Relaxed structures: CdZnCl4

Biaxial strain was applied to a sheet of CdZnCl4 in its plane. Positive strain is tensile. Only the atoms relaxed in the strained cells.

A sheet of CdZnCl4, +1.2% biaxial strain in its plane, relaxed in PBE (VASP):
6
Lattice="6.6028 0 0 0 3.7865 0 0 0 15.8627" pbc="T T F"
Cl 5.362 1.893 6.529
Cl 2.297 0 6.563
Cd 0 0 7.931
Zn 3.301 1.893 7.931
Cl 4.306 0 9.3
Cl 1.241 1.893 9.334

A sheet of CdZnCl4, +2.4% biaxial strain in its plane, relaxed in PBE (VASP):
6
Lattice="6.6811 0 0 0 3.8314 0 0 0 15.8627" pbc="T T F"
Cl 2.324 0 6.579
Cl 5.425 1.916 6.553
Cd 0 0 7.931
Zn 3.341 1.916 7.931
Cl 4.357 0 9.284
Cl 1.256 1.916 9.309

A sheet of CdZnCl4, +3.6% biaxial strain in its plane, relaxed in PBE (VASP):
6
Lattice="6.7594 0 0 0 3.8763 0 0 0 15.8627" pbc="T T F"
Cl 2.351 0 6.594
Cl 5.489 1.938 6.578
Cd 0 0 7.931
Zn 3.38 1.938 7.931
Cl 4.408 0 9.269
Cl 1.271 1.938 9.284
